In2Ga2AlSb5 (Imm2)

The starting structure is that of InSb (F-43m), with 2/5 of the In replaced by Ga and 1/5 of the In replaced by Al in one ordered arrangement.

We optimised the atoms and lattice with plane-wave PBE in VASP, keeping the symmetry. We then ran r2SCAN (VASP) on the result. For comparison we relaxed it with the machine-learned potential SevenNet-l3i5.

Computing times, on virtual CPUs of a shared server
Method | k-points | One run
PBE (VASP) | 5×5×5 | 3.7 min on 2 CPUs
r2SCAN (VASP) | 5×5×5 | 8.8 min on 2 CPUs
SevenNet-l3i5 | n/a | under 1 s on 1 CPU
One run is the wall time to compute the 10-atom cell from scratch, at fixed geometry with those k-points, plus any analysis of its bands, orbitals and charges, which differs between methods.

The crystal is orthorhombic (Imm2). Its primitive cell in fractional coordinates:
a, b, c = 4.523, 6.376, 11.939 Å; α, β, γ = 74.51°, 100.92°, 90°
Al 0 0.0028 0
Ga 0.7992 0.1995 0.5984
Ga 0.2008 0.7978 0.4016
In 0.3973 0.6027 0.7947
In 0.6027 0.3974 0.2053
Sb 0.8999 0.8702 0.7997
Sb 0.2946 0.4417 0.5892
Sb 0.7054 0.0309 0.4108
Sb 0.1001 0.6699 0.2003
Sb 0.5 0.2372 0

At 0 K, PBE finds no imaginary vibration at the zone centre.

Property | Method and value
Band gap (eV) | PBE gives 0.00, r2SCAN gives 0.20
Formation energy (eV/atom) | PBE gives −0.136, SevenNet-l3i5 gives −0.134
Volume per atom (Å³) | PBE gives 32.53, SevenNet-l3i5 gives 32.42
Bulk modulus (GPa) | PBE gives 42, SevenNet-l3i5 gives 34

It has no band gap in PBE.